Crystal record: CuBeN (P21/c)

CuBeN was derived from LiBeN (P21/c) by replacing Li by Cu.

PBEsol: plane-wave DFT, gave the structure
HSEsol: hybrid DFT, at the PBEsol geometry
PET-MAD-S 1.6: machine-learned potential, relaxed for itself

Computing times, on virtual CPUs of a shared Intel Xeon (Granite Rapids) server
Method | k-points | One run
PBEsol | 9×7×7 | 2.8 min on 1 CPU
HSEsol | 5×4×4 | 3.7 min on 2 CPUs
PET-MAD-S 1.6 | n/a | under 1 s on 1 CPU
One run is the wall time to compute the 12-atom cell from scratch, at fixed geometry with those k-points, plus any analysis of its bands, orbitals and charges, which differs between methods.

An atom moved by 1.3 Å as the cell relaxed, so its bonds may not be those that it was built with. The cell's proportions changed by 53% as it relaxed. The HSEsol k-mesh misses a band edge, which was reached by a step of 0.15 eV along the PBEsol bands. In PBEsol, the conduction edge lies off the points of symmetry and was only roughly located, which at times puts the electron mass 10% or more off.

Property | Method and value
Band gap (eV) | PBEsol gives 0.44, HSEsol gives 1.48
Formation energy (eV/atom) | PBEsol gives −0.382, PET-MAD-S 1.6 gives −0.451
Volume per atom (Å³) | PBEsol gives 9.93, PET-MAD-S 1.6 gives 9.95
Bulk modulus (GPa) | PBEsol gives 145, PET-MAD-S 1.6 gives 145
Harmonic-mean electron mass (m_e) | PBEsol gives 0.466
Harmonic-mean hole mass (m_e) | PBEsol gives 1.27

In PBEsol the gap is indirect; the valence edge is mainly Cu d and N p. r2SCAN+D4 in a DFT program has no result, as its dispersion term jumps near this geometry.

At 0 K, PBEsol finds no imaginary vibration at the zone centre.

data_CuBeN
_symmetry_space_group_name_H-M 'P21/c'
_symmetry_Int_Tables_number 14
_cell_length_a 4.624
_cell_length_b 4.735
_cell_length_c 5.596
_cell_angle_alpha 90
_cell_angle_beta 103.46
_cell_angle_gamma 90
loop_
_atom_site_label
_atom_site_fract_x
_atom_site_fract_y
_atom_site_fract_z
Cu1 0.5104 0.379 0.2165
Be1 0.0609 0.354 0.3763
N1 0.1707 0.1379 0.184

Be has 3 N at 1.65 to 1.70 Å.